Computed properties of TaNbAg (P4/nmm)

TaNbAg was built from TaNbPd (P4/nmm) by replacing Pd by Ag.

Structure relaxed by r2SCAN in a DFT program. Relaxed separately: the hybrid HSE06.

Computing times, on virtual CPUs of a shared AMD EPYC server
Method | k-points | One run
r2SCAN | 12×12×4 | 67 s on 1 CPU
r2SCAN+SOC | 12×12×4 | 56 s on 2 CPUs
HSE06 | 10×10×3 | 45 s on 4 CPUs
HSE12 | 10×10×3 | 44 s on 4 CPUs
PBEsol+DMFT (w2dynamics) | 12×12×4 | not given
One run is the wall time to compute the 6-atom cell from scratch, at fixed geometry with those k-points, plus any analysis of its bands, orbitals and charges, which differs between methods. DMFT's k-points and times are for primitive cells, which can have fewer atoms, and one run covers its bands and all the iterations of its loop.

The plasma energy is the unscreened one, from the bands' slopes on the Fermi surface, which was sampled on a fine grid of its own, and not on the k-mesh. It is not the plasmon's energy, which is shifted by transitions between bands. Among metals that have been measured, Drude fits to optical data mostly come within 10% of such values for simple and noble metals. They are up to about 40% lower for transition metals and their compounds, and lower still for strongly correlated ones. The mean over directions is a root mean square. Spin-orbit coupling can matter with Ta: in tests on metals with 5d elements, it lowered the plasma energy by 5% typically and 17% at most. The resistivity is only the part that phonons cause in a perfect, ordered crystal, by the Boltzmann equation with harmonic phonons and no thermal expansion. In tests, half of 74 compounds measured 1.1 to 2 times r2SCAN's value, or 1.2 to 2.1 times PBEsol's, in part from their defects. A quarter measured more, carbides often several times as much, and a few about a third less than was computed. Spin-orbit coupling is left out, and can matter with Ta: in tests with Ta, W, Re, Ir and Pt, leaving it out put the resistivity 4 to 36% low. The mean over directions is the inverse of the mean conductivity, and is near a polycrystal's value. HSE06 tends to make a metal's bands too wide and its moments too large, so a GGA is often nearer to measurement.

Tetragonal, P4/nmm (No. 129, origin choice 1), with a = 3.342 Å, c = 9.493 Å
Nb 2c (0, 1/2, 0.415)
Ag 2c (0, 1/2, 0.079)
Ta 2c (1/2, 0, 0.249)

Method | Formation energy (eV/atom) | Volume per atom (Å³) | Resistivity from phonons at 300 K (mean over directions), in μΩ cm | Drude plasma energy (mean over directions), in eV
r2SCAN | 0.145 | 17.68 | 21.3 | 4.72
HSE06 | 0.131 | 17.69 | n/a | n/a

It has no band gap in r2SCAN, and the states at the Fermi level are mainly Ta d and Nb d. It has none in HSE06 or HSE12 either. Dynamical mean-field theory (PBEsol+DMFT in w2dynamics; U = 3 eV and J = 0.48 eV on Nb d) describes the paramagnet at 600 K. Such results depend on U and J. The paramagnet is a Fermi liquid. It has a mass enhancement of 1.0 and no large unscreened d moment.

At 0 K, r2SCAN finds no imaginary vibration in a supercell of 192 atoms. In r2SCAN it is unstable against its elements.